Relaxed structures from a DFT study of interstitial Pt in SnO (P4/nmm)

They can include metastable forms and reference structures, such as a clean host or a free molecule. Learned potentials proposed many of the starting structures, and made any amorphous part.

A periodic cell (O24PtSn24, charge +2), relaxed in r2SCAN+rVV10:
49
Lattice="7.5891 -3.7946 4.7668 3.7946 7.5891 -4.7668 -3.7946 7.5891 4.7668" pbc="T T T"
Sn 2.842 2.827 -1.227
Sn 2.866 6.645 -1.108
Sn 2.831 10.461 -1.085
Sn 6.574 6.796 -0.849
O 0.876 2.77 -0.121
O 4.864 2.842 -0.109
O 10.243 4.818 -0.088
O 8.477 2.871 0.022
O 2.87 4.654 -0.02
O 6.641 4.838 -0.029
O 0.977 6.586 -0.005
O 2.817 8.551 0.007
O 8.489 6.768 0.107
O 0.94 10.47 0.053
O 4.658 10.482 0.15
O 4.684 6.653 0.155
O 6.587 8.591 0.516
Sn 5.001 0.935 0.86
Sn 0.569 1.007 1.059
Sn 0.982 4.683 1.144
Sn 4.726 4.653 1.171
Sn 8.439 4.763 1.184
Sn 0.944 8.515 1.158
Sn 0.913 12.417 1.16
Sn 4.59 8.551 1.352
Pt 2.841 1.022 2.134
Sn 2.924 6.496 3.513
Sn 2.901 10.541 3.496
Sn 6.511 -0.841 3.564
Sn 6.636 2.804 3.639
Sn 6.672 6.618 3.621
Sn -0.984 6.666 3.581
Sn 6.546 10.432 3.565
Sn 2.8 2.764 3.957
O -0.773 8.543 4.558
O 2.954 8.495 4.556
O 1.034 6.617 4.652
O -2.957 6.79 4.716
O 6.623 8.569 4.729
O 6.666 0.937 4.797
O 2.875 4.674 4.829
O 6.675 4.696 4.754
O -0.994 4.846 4.785
O 4.769 6.578 4.753
O 4.762 2.803 4.865
Sn 4.802 4.751 5.95
Sn 4.757 8.517 5.871
Sn 0.901 4.852 5.966
Sn 4.835 0.977 6.101

A periodic cell (O24PtSn24), relaxed in r2SCAN+rVV10:
49
Lattice="7.5891 -3.7946 4.7668 3.7946 7.5891 -4.7668 -3.7946 7.5891 4.7668" pbc="T T T"
Sn 2.861 2.992 -1.451
Sn 2.916 6.659 -1.103
Sn 2.938 10.385 -1.106
Sn 6.596 6.691 -0.694
O 0.925 2.893 -0.314
O 4.752 2.904 -0.24
O 2.858 4.708 -0.057
O 8.53 2.872 -0.022
O 0.96 6.613 -0.012
O 0.983 10.441 -0.001
O 6.653 4.741 0.14
O 2.862 8.513 0.056
O 8.564 6.623 0.227
O 4.688 6.593 0.282
O 4.692 10.445 0.278
Sn 1.041 0.976 0.669
Sn 4.694 0.974 0.727
O 6.621 8.51 0.673
Sn 0.99 4.655 1.08
Sn 0.992 12.426 1.057
Sn 4.654 4.592 1.211
Sn 8.62 4.679 1.233
Sn 0.963 8.525 1.152
Sn 4.605 8.521 1.435
Pt 2.826 0.927 2.38
Sn -0.885 6.538 3.332
Sn 6.481 -0.865 3.549
Sn 2.896 6.543 3.534
Sn 6.574 10.416 3.514
Sn 2.885 10.548 3.532
Sn 6.668 6.612 3.646
Sn 6.581 2.82 3.695
Sn 2.822 2.751 4.078
O -0.921 8.57 4.095
O -2.832 6.632 4.467
O 0.966 6.616 4.555
O 2.835 8.554 4.612
O 6.644 -2.849 4.672
O -0.919 4.77 4.677
O 6.629 8.559 4.72
O 6.614 0.925 4.805
O 6.642 4.748 4.826
O 4.73 6.636 4.761
O 2.843 4.732 4.867
O 4.765 2.839 5.032
Sn 4.701 8.559 5.854
Sn 4.756 4.81 6.005
Sn 0.852 4.882 5.962
Sn 4.871 0.901 6.183

A periodic cell (O24PtSn24, charge +1, atomic moments summing to 0.8 μB), relaxed in r2SCAN+rVV10:
49
Lattice="7.5891 -3.7946 4.7668 3.7946 7.5891 -4.7668 -3.7946 7.5891 4.7668" pbc="T T T"
Sn 2.862 2.942 -1.389
Sn 2.906 6.654 -1.118
Sn 2.909 10.407 -1.109
Sn 6.604 6.644 -0.756
O 0.917 2.871 -0.261
O 4.759 2.868 -0.18
O 2.86 4.698 -0.051
O 8.531 2.859 -0.008
O 0.963 6.612 -0.021
O 2.869 8.523 0.038
O 0.979 10.443 0.007
O 6.652 4.733 0.118
O 4.708 6.596 0.231
O 8.544 6.634 0.181
O 4.707 10.458 0.227
O 6.63 8.522 0.542
Sn 0.959 0.976 0.735
Sn 4.757 0.957 0.795
Sn 0.979 4.678 1.085
Sn 0.966 8.524 1.149
Sn 0.968 12.403 1.092
Sn 4.663 4.609 1.212
Sn 8.604 4.684 1.227
Sn 4.633 8.527 1.386
Pt 2.825 0.938 2.379
Sn -0.918 6.561 3.402
Sn 6.497 -0.87 3.547
Sn 2.898 6.56 3.534
Sn 6.573 10.4 3.527
Sn 2.89 10.518 3.539
Sn 6.675 6.617 3.629
Sn 6.602 2.828 3.659
Sn 2.822 2.82 4.011
O -0.923 8.552 4.245
O -2.854 6.648 4.542
O 0.961 6.629 4.596
O 2.854 8.542 4.633
O 6.619 -2.843 4.67
O -0.933 4.781 4.713
O 6.633 8.55 4.73
O 6.613 0.936 4.782
O 6.654 4.739 4.796
O 4.743 6.631 4.751
O 2.848 4.747 4.86
O 4.75 2.849 4.958
Sn 4.728 8.542 5.873
Sn 4.785 4.807 5.984
Sn 0.863 4.869 5.967
Sn 4.845 0.933 6.118

A periodic cell (O24PtSn24, charge +2), relaxed in r2SCAN+rVV10:
49
Lattice="7.5891 -3.7946 4.7668 3.7946 7.5891 -4.7668 -3.7946 7.5891 4.7668" pbc="T T T"
Sn 2.855 2.898 -1.33
Sn 2.898 6.649 -1.125
Sn 2.883 10.422 -1.111
Sn 6.6 6.624 -0.799
O 0.907 2.848 -0.206
O 4.764 2.831 -0.146
O 8.536 2.852 0.011
O 2.867 4.687 -0.049
O 0.965 6.603 -0.031
O 2.871 8.53 0.024
O 0.973 10.442 0.018
O 6.65 4.73 0.091
O 8.516 6.655 0.147
O 4.722 6.605 0.194
O 4.71 10.477 0.177
O 6.637 8.553 0.458
Sn 4.823 0.943 0.833
Sn 0.886 0.977 0.809
Sn 0.973 4.694 1.088
Sn 0.964 8.516 1.143
Sn 0.958 12.384 1.123
Sn 4.675 4.619 1.198
Sn 8.581 4.697 1.224
Sn 4.654 8.539 1.337
Pt 2.832 0.949 2.352
Sn 6.505 -0.873 3.547
Sn -0.954 6.582 3.46
Sn 2.907 6.562 3.534
Sn 2.9 10.498 3.547
Sn 6.616 2.825 3.629
Sn 6.682 6.62 3.618
Sn 6.573 10.394 3.551
Sn 2.82 2.865 3.965
O -0.936 8.535 4.365
O 0.953 6.643 4.614
O -2.879 6.67 4.617
O 2.887 8.523 4.64
O 6.596 -2.823 4.679
O -0.95 4.792 4.732
O 4.763 6.619 4.745
O 6.649 8.543 4.739
O 6.616 0.937 4.768
O 6.666 4.723 4.764
O 4.742 2.855 4.898
O 2.853 4.753 4.857
Sn 4.757 8.524 5.883
Sn 4.809 4.796 5.963
Sn 0.87 4.862 5.959
Sn 4.831 0.956 6.072

A periodic cell (O24PtSn24, charge +1, atomic moments summing to 0.8 μB), relaxed in r2SCAN+rVV10:
49
Lattice="7.5891 -3.7946 4.7668 3.7946 7.5891 -4.7668 -3.7946 7.5891 4.7668" pbc="T T T"
Sn 2.836 2.837 -1.246
Sn 2.857 6.625 -1.106
Sn 2.847 10.467 -1.087
Sn 6.581 6.789 -0.835
O 0.875 2.784 -0.142
O 4.863 2.868 -0.142
O 10.239 4.801 -0.149
O 8.482 2.869 0.013
O 2.862 4.646 -0.007
O 6.658 4.835 -0.004
O 0.982 6.596 0.026
O 2.825 8.543 -0.013
O 0.95 10.47 0.047
O 8.502 6.759 0.121
O 4.682 6.637 0.16
O 4.661 10.482 0.176
O 6.579 8.577 0.549
Sn 4.982 0.948 0.855
Sn 0.587 0.994 1.028
Sn 0.981 4.666 1.143
Sn 0.922 12.423 1.143
Sn 4.722 4.638 1.175
Sn 8.481 4.756 1.176
Sn 0.968 8.525 1.169
Sn 4.576 8.542 1.361
Pt 2.836 1.027 2.192
Sn 6.512 -0.836 3.547
Sn 2.916 6.496 3.509
Sn -0.968 6.668 3.547
Sn 6.541 10.423 3.542
Sn 2.904 10.548 3.491
Sn 6.668 6.609 3.637
Sn 6.636 2.816 3.663
Sn 2.803 2.771 3.995
O -0.791 8.55 4.526
O 2.949 8.501 4.513
O 1.035 6.612 4.63
O -2.957 6.758 4.673
O 6.612 8.557 4.728
O 6.659 0.945 4.806
O 6.68 4.712 4.801
O -0.989 4.858 4.775
O 4.757 6.573 4.756
O 4.763 2.816 4.903
O 2.866 4.686 4.851
Sn 4.732 8.524 5.85
Sn 4.789 4.763 5.979
Sn 0.884 4.871 5.963
Sn 4.839 0.969 6.121

A periodic cell (O50PtSn50, charge +1, atomic moments summing to 0.9 μB), relaxed in r2SCAN+rVV10:
101
Lattice="0 -11.3837 4.7668 -7.5891 3.7946 9.5336 -11.3837 3.7946 -4.7668" pbc="T T T"
Sn -12.347 -0.938 -1.144
Sn -8.563 -0.935 -1.137
Sn -12.28 2.84 -1.099
Sn -8.543 2.841 -0.765
O -10.477 -4.738 -0.237
O -8.561 -2.878 -0.069
O -12.361 -2.858 -0.035
O -4.763 -2.849 -0.022
O -10.44 -0.978 0.028
O -6.679 -0.975 0.03
O -2.876 -0.948 -0.037
O -4.784 0.929 0.048
O -14.211 2.824 -0.005
O -12.322 0.923 0.051
O -8.548 0.931 0.115
O -10.448 2.818 0.214
Sn -10.464 -6.639 0.753
Sn -10.438 -2.927 1.096
Sn -6.684 -2.916 1.107
Sn -2.863 -2.838 1.131
Sn -2.849 0.944 1.125
Sn -14.234 0.938 1.177
Sn -14.234 4.718 1.16
Sn -10.495 0.861 1.267
Sn -6.609 0.862 1.278
Pt -8.594 -6.658 2.391
Sn -1.056 -8.481 3.49
Sn -12.352 -0.96 3.621
Sn -8.556 -0.967 3.647
Sn -4.742 -0.974 3.634
Sn -12.354 2.839 3.615
Sn -8.564 2.836 3.631
Sn -16.119 2.852 3.609
Sn -4.828 -8.525 3.678
Sn -12.282 -4.78 3.658
Sn -4.809 -4.757 3.678
Sn -8.546 -4.752 4.003
O -18.052 6.637 4.534
O -0.987 -10.436 4.631
O -2.881 -8.54 4.745
O -16.129 4.781 4.709
O -12.344 4.77 4.734
O -12.309 -6.663 4.816
O -4.775 -6.641 4.836
O -14.213 -4.771 4.754
O -2.873 -4.745 4.766
O -12.34 -2.852 4.785
O -4.762 -2.842 4.821
O -10.455 -0.958 4.783
O -6.656 -0.959 4.783
O -14.242 -0.945 4.765
O -12.35 0.943 4.766
O -8.564 0.938 4.768
O -4.744 0.914 4.788
O -16.133 0.977 4.776
O -10.461 2.849 4.783
O -6.652 2.825 4.75
O -14.236 2.874 4.782
O -8.551 -2.845 4.892
O -6.641 -8.555 4.995
O -10.457 -4.744 4.973
O -6.642 -4.734 4.987
O -8.545 -6.648 5.307
Sn -2.842 -6.643 5.924
Sn -14.247 -2.858 5.894
Sn -6.658 0.945 5.921
Sn -14.236 0.964 5.922
Sn -10.459 0.951 5.918
Sn -18.016 4.81 5.859
Sn -14.253 4.811 5.873
Sn -10.51 -2.789 6.018
Sn -6.601 -2.78 6.036
Sn -10.533 -6.658 6.15
Sn -6.56 -6.64 6.164
Sn -16.132 -4.82 8.146
Sn -16.15 -0.866 8.134
Sn -12.283 -4.766 8.295
Sn -12.292 -0.876 8.28
Sn -8.628 2.785 8.262
Sn -4.733 -8.574 8.38
Sn -8.54 -4.713 8.401
Sn -4.747 -4.72 8.387
Sn -8.532 -0.936 8.364
Sn -12.383 2.855 8.381
O -16.146 -2.84 9.014
O -14.233 -4.731 9.336
O -14.246 -0.934 9.321
O -12.346 -2.815 9.445
O -4.749 -6.656 9.5
O -8.559 -6.63 9.537
O -10.448 -4.711 9.534
O -6.646 -4.721 9.545
O -8.551 -2.816 9.547
O -10.446 -0.926 9.495
O -6.639 -0.91 9.52
O -8.557 0.97 9.502
Sn -14.256 -2.829 10.324
Sn -10.466 -6.626 10.683
Sn -6.652 -6.647 10.653
Sn -10.463 -2.808 10.667
Sn -6.647 -2.804 10.69

A periodic cell (O50PtSn50), relaxed in r2SCAN+rVV10:
101
Lattice="0 -11.3837 4.7668 -7.5891 3.7946 9.5336 -11.3837 3.7946 -4.7668" pbc="T T T"
Sn -12.351 -0.924 -1.137
Sn -8.552 -0.888 -1.13
Sn -12.25 2.841 -1.071
Sn -8.54 2.907 -0.674
O -10.46 -4.698 -0.302
O -8.553 -2.841 -0.098
O -12.364 -2.849 -0.041
O -4.754 -2.832 -0.04
O -10.438 -0.966 0.018
O -6.666 -0.956 0.034
O -2.863 -0.931 -0.044
O -14.205 2.818 0.009
O -12.319 0.917 0.073
O -4.769 0.935 0.077
O -8.542 0.95 0.152
O -10.47 2.816 0.296
Sn -10.377 -6.632 0.666
Sn -10.417 -2.933 1.069
Sn -6.689 -2.921 1.08
Sn -2.861 -2.825 1.123
Sn -2.806 0.944 1.122
Sn -14.231 0.942 1.197
Sn -14.226 4.716 1.163
Sn -10.489 0.849 1.293
Sn -6.598 0.86 1.304
Pt -8.589 -6.663 2.383
Sn -1.052 -8.474 3.481
Sn -12.34 -0.968 3.626
Sn -8.553 -1.003 3.645
Sn -4.731 -0.98 3.641
Sn -12.346 2.845 3.622
Sn -8.564 2.829 3.639
Sn -16.114 2.852 3.606
Sn -4.845 -8.515 3.716
Sn -12.247 -4.79 3.676
Sn -4.819 -4.768 3.719
Sn -8.537 -4.827 4.073
O -18.04 6.613 4.462
O -0.949 -10.428 4.603
O -16.126 4.769 4.685
O -12.337 4.785 4.727
O -2.867 -8.548 4.755
O -12.31 -6.664 4.829
O -14.206 -4.773 4.754
O -2.868 -4.742 4.796
O -12.328 -2.849 4.792
O -4.762 -2.83 4.837
O -10.443 -0.967 4.786
O -6.66 -0.963 4.779
O -14.233 -0.94 4.778
O -12.334 0.936 4.763
O -8.565 0.928 4.755
O -4.74 0.909 4.793
O -16.122 0.993 4.784
O -6.653 2.825 4.762
O -14.221 2.882 4.781
O -10.458 2.853 4.796
O -4.752 -6.646 4.875
O -8.544 -2.87 4.908
O -10.472 -4.752 5.042
O -6.618 -8.55 5.078
O -6.608 -4.747 5.066
O -8.536 -6.646 5.464
Sn -18.011 4.839 5.829
Sn -2.82 -6.651 5.94
Sn -14.232 -2.863 5.894
Sn -10.449 0.945 5.918
Sn -6.663 0.935 5.915
Sn -14.217 0.982 5.925
Sn -14.262 4.843 5.854
Sn -10.495 -2.79 6.038
Sn -6.606 -2.775 6.052
Sn -10.555 -6.66 6.216
Sn -6.526 -6.642 6.247
Sn -16.128 -4.852 8.073
Sn -16.14 -0.813 8.061
Sn -8.624 2.8 8.234
Sn -12.286 -4.749 8.282
Sn -12.293 -0.872 8.264
Sn -4.726 -8.576 8.391
Sn -8.544 -4.69 8.418
Sn -4.737 -4.713 8.402
Sn -8.54 -0.933 8.364
Sn -12.378 2.882 8.383
O -16.147 -2.829 8.839
O -14.246 -4.747 9.27
O -14.257 -0.898 9.259
O -12.368 -2.802 9.433
O -4.743 -6.654 9.507
O -8.56 -6.621 9.53
O -10.455 -4.692 9.541
O -10.454 -0.923 9.5
O -6.643 -0.904 9.51
O -8.571 0.981 9.482
O -6.642 -4.705 9.55
O -8.557 -2.803 9.559
Sn -14.336 -2.821 10.248
Sn -6.656 -6.638 10.648
Sn -10.471 -6.61 10.68
Sn -10.495 -2.796 10.668
Sn -6.65 -2.784 10.69

A periodic cell (O50PtSn50, charge +1, atomic moments summing to 0.8 μB), relaxed in r2SCAN+rVV10:
101
Lattice="0 -11.3837 4.7668 -7.5891 3.7946 9.5336 -11.3837 3.7946 -4.7668" pbc="T T T"
Sn -12.35 -0.94 -1.149
Sn -8.555 -0.928 -1.128
Sn -12.273 2.843 -1.097
Sn -8.548 2.845 -0.756
O -10.476 -4.728 -0.252
O -8.559 -2.87 -0.07
O -12.367 -2.856 -0.036
O -4.763 -2.848 -0.025
O -10.444 -0.978 0.021
O -6.671 -0.976 0.037
O -2.873 -0.95 -0.037
O -12.326 0.92 0.044
O -4.777 0.932 0.045
O -14.21 2.829 0.001
O -8.55 0.928 0.131
O -10.457 2.814 0.235
Sn -10.449 -6.638 0.738
Sn -10.437 -2.929 1.09
Sn -6.686 -2.922 1.107
Sn -2.863 -2.838 1.132
Sn -2.838 0.941 1.118
Sn -14.235 0.939 1.174
Sn -14.232 4.728 1.154
Sn -10.5 0.853 1.268
Sn -6.604 0.861 1.274
Pt -8.592 -6.651 2.39
Sn -1.058 -8.478 3.495
Sn -12.35 -0.961 3.617
Sn -8.557 -0.978 3.646
Sn -4.738 -0.968 3.632
Sn -12.354 2.847 3.623
Sn -8.564 2.833 3.635
Sn -16.122 2.854 3.614
Sn -4.845 -8.521 3.678
Sn -12.272 -4.78 3.655
Sn -4.815 -4.762 3.684
Sn -8.545 -4.757 4.013
O -18.051 6.629 4.519
O -0.983 -10.434 4.618
O -2.889 -8.544 4.741
O -14.214 -4.771 4.742
O -16.13 4.779 4.707
O -12.343 4.772 4.743
O -12.308 -6.659 4.812
O -4.778 -6.643 4.838
O -2.873 -4.748 4.772
O -12.339 -2.85 4.779
O -4.761 -2.835 4.815
O -10.457 -0.958 4.783
O -6.656 -0.954 4.78
O -14.241 -0.949 4.767
O -12.35 0.943 4.759
O -8.568 0.933 4.763
O -4.744 0.921 4.784
O -16.129 0.976 4.774
O -10.462 2.849 4.787
O -6.654 2.827 4.757
O -14.236 2.877 4.787
O -8.553 -2.843 4.904
O -6.642 -8.557 5.012
O -10.462 -4.74 4.99
O -6.635 -4.732 5.006
O -8.545 -6.645 5.331
Sn -2.845 -6.651 5.923
Sn -14.244 -2.865 5.889
Sn -10.46 0.949 5.917
Sn -6.659 0.946 5.916
Sn -14.232 0.963 5.921
Sn -18.017 4.82 5.858
Sn -14.258 4.821 5.876
Sn -10.512 -2.786 6.019
Sn -6.6 -2.773 6.034
Sn -10.533 -6.658 6.152
Sn -6.56 -6.643 6.173
Sn -16.13 -4.827 8.137
Sn -16.143 -0.855 8.131
Sn -12.282 -4.771 8.298
Sn -12.293 -0.88 8.283
Sn -8.627 2.786 8.258
Sn -4.739 -8.568 8.377
Sn -8.542 -4.717 8.409
Sn -4.747 -4.725 8.388
Sn -8.533 -0.942 8.371
Sn -12.381 2.859 8.382
O -16.146 -2.839 8.97
O -14.232 -4.739 9.323
O -14.245 -0.929 9.315
O -12.343 -2.819 9.436
O -4.748 -6.657 9.501
O -8.557 -6.634 9.537
O -10.45 -4.713 9.539
O -6.645 -4.722 9.542
O -8.55 -2.819 9.548
O -10.447 -0.93 9.502
O -6.64 -0.912 9.53
O -8.561 0.968 9.498
Sn -14.267 -2.833 10.312
Sn -10.463 -6.625 10.685
Sn -6.651 -6.643 10.654
Sn -10.47 -2.812 10.667
Sn -6.646 -2.81 10.688

A periodic cell (O24PtSn24, charge +1, atomic moments summing to 0.8 μB), relaxed in r2SCAN+rVV10:
49
Lattice="7.5891 -3.7946 4.7668 3.7946 7.5891 -4.7668 -3.7946 7.5891 4.7668" pbc="T T T"
Pt 2.64 4.734 -2.089
Sn 6.56 6.663 -1.137
Sn 2.818 7.058 -1.084
Sn 2.841 10.538 -1.126
Sn 2.822 2.527 -0.893
O 0.839 10.47 -0.059
O 0.843 14.251 -0.058
O 10.392 4.739 0.01
O 6.531 4.756 -0.029
O 6.616 8.545 0.031
O 4.751 2.704 0.103
O 1.037 6.708 0.127
O 4.619 6.733 0.078
O 2.772 12.366 0.065
O 0.941 2.715 0.181
O 2.859 4.557 0.199
O 2.819 8.746 0.157
O 2.836 0.781 0.265
Sn 0.762 12.356 0.973
Sn 8.493 4.736 1.091
Sn 1 4.739 1.232
Sn 4.715 4.745 1.196
Sn 0.852 8.626 1.22
Sn 4.775 8.63 1.228
Sn 0.821 0.85 1.265
Sn 4.861 0.851 1.251
Sn 6.65 6.552 3.427
Sn 6.631 10.559 3.429
Sn 2.868 2.838 3.628
Sn 6.728 2.798 3.633
Sn 2.844 6.588 3.552
Sn 2.725 10.461 3.561
Sn 6.709 -0.947 3.651
Sn -0.959 6.625 3.66
O 6.602 8.569 4.271
O 4.801 6.622 4.633
O 4.696 10.487 4.594
O 4.724 -0.947 4.725
O 4.778 2.81 4.747
O 6.666 4.709 4.715
O 0.996 6.622 4.745
O 2.914 8.498 4.722
O 6.727 0.931 4.811
O 0.969 2.917 4.776
O 2.899 4.751 4.757
Sn 4.832 8.563 5.545
Sn 4.763 0.94 5.906
Sn 0.988 4.773 5.937
Sn 4.792 4.751 5.868

A periodic cell (O24PtSn24, charge +1, atomic moments summing to 0.8 μB), relaxed in r2SCAN+rVV10:
49
Lattice="7.5891 -3.7946 4.7668 3.7946 7.5891 -4.7668 -3.7946 7.5891 4.7668" pbc="T T T"
Sn 2.961 6.53 -1.269
Sn 2.948 10.563 -1.278
Sn 6.656 6.637 -1.088
Sn 2.819 2.82 -1.014
O 2.889 8.546 -0.253
O 0.956 10.467 -0.257
O 0.97 6.618 -0.224
O 2.877 4.736 0.035
O 4.735 6.633 0.026
O 6.625 8.561 0.046
O 4.723 10.464 0.03
O 8.563 2.84 0.123
O 0.92 2.882 0.121
O 6.647 4.756 0.103
O 10.433 4.758 0.07
O 8.537 6.659 0.071
O 0.927 14.228 0.1
O 2.797 0.967 0.245
O 4.752 2.833 0.237
Sn 0.978 8.55 0.558
Sn 4.692 8.552 1.127
Sn 0.965 12.274 1.13
Sn 0.947 4.83 1.154
Sn 4.727 4.782 1.249
Sn 8.548 4.763 1.223
Sn 0.909 0.952 1.289
Sn 4.736 0.952 1.399
Pt 0.963 8.627 2.945
Sn 6.542 2.775 3.517
Sn 6.527 6.73 3.502
Sn 6.647 -0.949 3.697
Sn 2.827 2.889 3.677
Sn -0.941 6.71 3.738
Sn 6.644 10.457 3.684
Sn 2.791 6.682 3.762
Sn 2.863 10.426 3.781
O 6.633 4.741 4.563
O 6.627 0.993 4.791
O 4.734 2.868 4.783
O -0.93 4.752 4.787
O 4.763 6.648 4.807
O 6.646 8.523 4.762
O 2.835 4.756 4.893
O 0.921 6.651 5.004
O 2.89 8.516 5.037
Sn 4.795 4.755 5.925
Sn 4.737 0.991 5.965
Sn 0.92 4.718 6.036
Sn 4.823 8.506 6.026

A periodic cell (O24PtSn24, charge +1, net moment 1 μB), relaxed in HSE06:
49
Lattice="7.5891 -3.7946 4.7668 3.7946 7.5891 -4.7668 -3.7946 7.5891 4.7668" pbc="T T T"
Sn 2.858 2.936 -1.364
Sn 2.897 6.648 -1.107
Sn 2.905 10.41 -1.099
Sn 6.601 6.647 -0.756
O 0.916 2.865 -0.243
O 4.764 2.865 -0.177
O 8.533 2.856 0
O 2.86 4.698 -0.043
O 0.962 6.613 -0.021
O 2.868 8.522 0.03
O 0.977 10.439 0.003
O 6.651 4.74 0.094
O 4.708 6.597 0.218
O 8.535 6.633 0.172
O 4.711 10.46 0.213
O 6.629 8.524 0.528
Sn 0.954 0.975 0.742
Sn 4.759 0.959 0.786
Sn 0.973 4.685 1.074
Sn 0.969 8.523 1.131
Sn 0.969 12.396 1.076
Sn 4.668 4.616 1.192
Sn 8.59 4.69 1.213
Sn 4.64 8.529 1.359
Pt 2.833 0.939 2.376
Sn -0.925 6.571 3.423
Sn 6.502 -0.874 3.569
Sn 2.901 6.567 3.555
Sn 6.675 6.615 3.642
Sn 6.577 10.404 3.552
Sn 2.895 10.508 3.557
Sn 6.605 2.829 3.668
Sn 2.824 2.822 4.013
O -0.926 8.553 4.262
O 0.963 6.636 4.598
O -2.857 6.655 4.557
O 6.621 -2.842 4.696
O -0.932 4.783 4.715
O 2.854 8.54 4.652
O 6.635 8.549 4.729
O 6.613 0.937 4.776
O 2.85 4.74 4.839
O 6.651 4.737 4.796
O 4.747 6.628 4.758
O 4.746 2.848 4.947
Sn 0.869 4.865 5.945
Sn 4.739 8.538 5.868
Sn 4.781 4.797 5.966
Sn 4.839 0.932 6.095

A periodic cell (O24PtSn24), relaxed in HSE06:
49
Lattice="7.5891 -3.7946 4.7668 3.7946 7.5891 -4.7668 -3.7946 7.5891 4.7668" pbc="T T T"
Sn 2.862 2.991 -1.439
Sn 2.912 6.656 -1.093
Sn 2.936 10.388 -1.092
Sn 6.597 6.699 -0.684
O 0.929 2.892 -0.309
O 4.756 2.907 -0.24
O 2.859 4.709 -0.053
O 8.529 2.871 -0.015
O 0.959 6.615 -0.014
O 2.861 8.513 0.049
O 0.981 10.438 -0.004
O 6.653 4.749 0.126
O 8.564 6.618 0.226
O 4.687 6.596 0.278
O 4.694 10.442 0.275
Sn 1.046 0.974 0.657
Sn 4.687 0.976 0.712
O 6.615 8.507 0.682
Sn 0.985 12.422 1.04
Sn 0.987 4.659 1.064
Sn 0.965 8.525 1.136
Sn 4.659 4.598 1.197
Sn 8.615 4.681 1.223
Sn 4.602 8.521 1.425
Pt 2.829 0.926 2.377
Sn -0.886 6.542 3.348
Sn 2.897 6.55 3.549
Sn 6.574 10.418 3.533
Sn 2.889 10.546 3.546
Sn 6.486 -0.871 3.571
Sn 6.581 2.821 3.707
Sn 6.667 6.614 3.659
Sn 2.826 2.745 4.088
O -0.92 8.572 4.087
O -2.832 6.63 4.47
O 0.969 6.616 4.557
O 2.829 8.558 4.625
O 6.649 -2.854 4.688
O -0.918 4.77 4.685
O 6.621 8.559 4.72
O 6.613 0.925 4.8
O 6.64 4.75 4.825
O 4.729 6.637 4.765
O 2.848 4.724 4.851
O 4.766 2.837 5.03
Sn 4.702 8.558 5.849
Sn 0.86 4.878 5.945
Sn 4.754 4.806 5.99
Sn 4.865 0.9 6.166

A periodic cell (O24PtSn24, charge +2), relaxed in HSE06:
49
Lattice="7.5891 -3.7946 4.7668 3.7946 7.5891 -4.7668 -3.7946 7.5891 4.7668" pbc="T T T"
Sn 2.839 2.826 -1.208
Sn 2.86 6.647 -1.099
Sn 2.832 10.46 -1.072
Sn 6.572 6.805 -0.848
O 0.873 2.767 -0.117
O 4.872 2.84 -0.099
O 10.246 4.82 -0.06
O 8.481 2.872 0.027
O 2.872 4.657 -0.022
O 6.64 4.851 -0.042
O 0.98 6.589 -0.005
O 2.818 8.55 0.004
O 0.941 10.466 0.047
O 4.686 6.659 0.146
O 8.476 6.768 0.108
O 4.664 10.48 0.14
O 6.58 8.594 0.508
Sn 4.991 0.937 0.852
Sn 0.58 1.005 1.034
Sn 0.983 4.689 1.127
Sn 0.949 8.518 1.146
Sn 0.917 12.406 1.145
Sn 4.722 4.658 1.154
Sn 8.43 4.761 1.176
Sn 4.591 8.554 1.337
Pt 2.839 1.019 2.121
Sn 2.927 6.504 3.538
Sn 2.908 10.534 3.52
Sn 6.506 -0.84 3.592
Sn 6.64 2.803 3.649
Sn 6.672 6.616 3.634
Sn -0.984 6.664 3.592
Sn 6.546 10.432 3.584
Sn 2.801 2.754 3.958
O -0.769 8.541 4.565
O 2.947 8.494 4.588
O 1.036 6.624 4.661
O -2.958 6.792 4.72
O 6.625 8.57 4.73
O 6.665 0.939 4.8
O 2.877 4.661 4.807
O 6.675 4.693 4.756
O -0.995 4.846 4.784
O 4.774 6.578 4.76
O 4.757 2.801 4.853
Sn 4.797 4.743 5.931
Sn 0.902 4.845 5.94
Sn 4.765 8.521 5.864
Sn 4.826 0.982 6.084

A periodic cell (O24PtSn24, charge +2), relaxed in DD-RSH-CAM:
49
Lattice="7.5891 -3.7946 4.7668 3.7946 7.5891 -4.7668 -3.7946 7.5891 4.7668" pbc="T T T"
Sn 2.837 2.822 -1.187
Sn 2.858 6.648 -1.083
Sn 2.831 10.459 -1.056
Sn 6.574 6.791 -0.843
O 0.874 2.765 -0.105
O 4.87 2.839 -0.093
O 10.251 4.818 -0.052
O 8.484 2.872 0.02
O 2.87 4.657 -0.019
O 6.642 4.847 -0.036
O 0.978 6.591 -0.006
O 2.817 8.551 0.011
O 0.94 10.464 0.043
O 4.69 6.659 0.137
O 8.475 6.766 0.104
O 4.668 10.481 0.132
O 6.582 8.594 0.477
Sn 4.979 0.938 0.842
Sn 0.587 1.003 1.027
Sn 0.979 4.695 1.111
Sn 4.721 4.663 1.137
Sn 0.946 8.519 1.129
Sn 0.915 12.401 1.13
Sn 8.434 4.758 1.159
Sn 4.602 8.555 1.311
Pt 2.836 1.019 2.134
Sn 2.905 10.529 3.542
Sn 6.509 -0.846 3.613
Sn 2.925 6.51 3.56
Sn 6.672 6.617 3.648
Sn -0.984 6.666 3.612
Sn 6.552 10.432 3.602
Sn 6.639 2.804 3.663
Sn 2.803 2.767 3.964
O -0.761 8.539 4.558
O 2.94 8.494 4.601
O 1.034 6.625 4.669
O -2.957 6.793 4.726
O 6.624 8.571 4.731
O 6.662 0.939 4.797
O 4.755 2.804 4.849
O 2.88 4.665 4.809
O 6.673 4.694 4.755
O -0.996 4.846 4.786
O 4.777 6.579 4.759
Sn 4.763 8.524 5.848
Sn 4.798 4.745 5.913
Sn 0.904 4.841 5.922
Sn 4.817 0.983 6.056
